Computed properties of ScNO4 (I41/amd)

This crystal was derived from ScPO4 (I41/amd) by replacing P by N.

We optimised the atoms and lattice with plane-wave PBEsol in VASP, keeping the symmetry. We then ran the hybrid HSE06 (VASP) and r2SCAN (VASP) on the result. For comparison we relaxed it with the machine-learned potential MACE-MPA-0.

Computing times, on virtual CPUs of a shared Intel Xeon server
Method | k-points | One run
PBEsol (VASP) | 6×6×6 | 84 s on 1 CPU
r2SCAN (VASP) | 6×6×6 | 3.9 min on 1 CPU
HSE06 (VASP) | 3×3×3 | 3.5 min on 4 CPUs
MACE-MPA-0 | n/a | under 1 s on 1 CPU
One run is the wall time to compute the 12-atom cell from scratch, at fixed geometry with those k-points, plus any analysis of its bands, orbitals and charges, which differs between methods.

The crystal is tetragonal (I41/amd). Its primitive cell in POSCAR format:
ScNO4
1.0
-3.2625 2.6736 -3.2625
3.2625 2.6736 3.2625
3.2625 -2.6736 -3.2625
O N Sc
8 2 2
Direct
0.5055 0.3399 0.1656
0.0899 0.4244 0.3344
0.0899 0.7555 0.6656
0.1744 0.3399 0.8344
0.6601 0.8256 0.1656
0.2445 0.9101 0.3344
0.5756 0.9101 0.6656
0.6601 0.4945 0.8344
0.25 0.75 0.5
0.5 0.5 0
0 0 0
0.75 0.25 0.5

Sc has 8 O at 2.11 to 2.23 Å; N has 4 O at 1.38 Å.

Property | Method and value
Band gap (eV) | PBEsol gives 3.34, HSE06 gives 5.44, r2SCAN gives 3.88
Formation energy (eV/atom) | PBEsol gives −1.492, MACE-MPA-0 gives −1.445
Volume per atom (Å³) | PBEsol gives 9.49, MACE-MPA-0 gives 9.99
Mean static permittivity | PBEsol gives 16.8
Bulk modulus (GPa) | PBEsol gives 133
Harmonic-mean electron mass (m_e) | PBEsol gives 0.952
Harmonic-mean hole mass (m_e) | PBEsol gives 2.40
Long-wavelength refractive index | PBEsol gives 2.05

In PBEsol the gap is nearly direct; the valence edge is mainly O p; the conduction edge is mainly Sc d and N s.

At 0 K, PBEsol finds no imaginary vibration at the zone centre, though MACE-MPA-0 finds it unstable against strain.